Computed properties of La2GaGe (Fm-3m)

La2GaGe was built from La2ZnGe (Fm-3m) by replacing Zn by Ga.

Method
Structure relaxed by r2SCAN in our DFT code. Relaxed separately: the hybrid HSE06 (our DFT code).

Computing times, on virtual CPUs of a shared AMD EPYC server
Method | k-points | One run
r2SCAN (our DFT code) | 8×8×8 | 19 s on 1 CPU
mBEEF (VASP) | 8×8×8 | not given
MS2 (GPAW) | 8×8×8 | not given
HSE06 (our DFT code) | 7×7×7 | 25 s on 4 CPUs
HISS+SOC (our DFT code) | 7×7×7 | 78 s on 12 CPUs
One run is the wall time to compute the 4-atom cell from scratch, at fixed geometry with those k-points, plus any analysis of its bands, orbitals and charges, which differs between methods.

A machine-learned potential finds that this structure, once disturbed, distorts and gains at least 66 meV per atom. The plasma energy is the unscreened one, from the bands' slopes on the Fermi surface, which was sampled on a fine grid of its own, and not on the k-mesh. It is not the plasmon's energy, which is shifted by transitions between bands. Among metals that have been measured, Drude fits to optical data mostly come within 10% of such values for simple and noble metals. They are up to about 40% lower for transition metals and their compounds, and lower still for strongly correlated ones. The product ρλ of resistivity and mean free path follows from the Fermi surface alone, which was sampled on a fine grid of its own, and not on the k-mesh. It assumes one mean free path λ for all electrons, and gives neither ρ nor λ by itself. The smaller it is, the less resistivity a thin film's or wire's surfaces add. As a guide to real films it is rough: among metals that have been measured, fits to resistivity against thickness match it for some, and are larger for most, at times tenfold. HSE06 tends to make a metal's bands too wide and its moments too large, so a GGA is often nearer to measurement.

Structure
Cubic, Fm-3m (No. 225), with a = 7.528 Å
Ga 4a (0, 0, 0)
Ge 4b (0, 0, 1/2)
La 8c (1/4, 1/4, 1/4)

Properties
Property | r2SCAN | HSE06
Formation energy (eV/atom) | −0.665 | −0.647
Volume per atom (Å³) | 26.66 | 26.68
Drude plasma energy (mean over directions), in eV | 4.22 | n/a
Resistivity times mean free path, ρλ (mean over directions), in 10⁻¹⁶ Ω m² | 18.8 | n/a

It has no band gap in r2SCAN, and the states at the Fermi level are mainly La d and Ga p. It has none in HSE06 or HISS+SOC either. LDA in the program GPAW disagrees on the volume per atom, giving 24.69 Å³.

Stability
At 0 K, PBEsol in our DFT code finds it unstable against strain, though the hybrid HISS+SOC in our DFT code finds no imaginary vibration at the zone centre.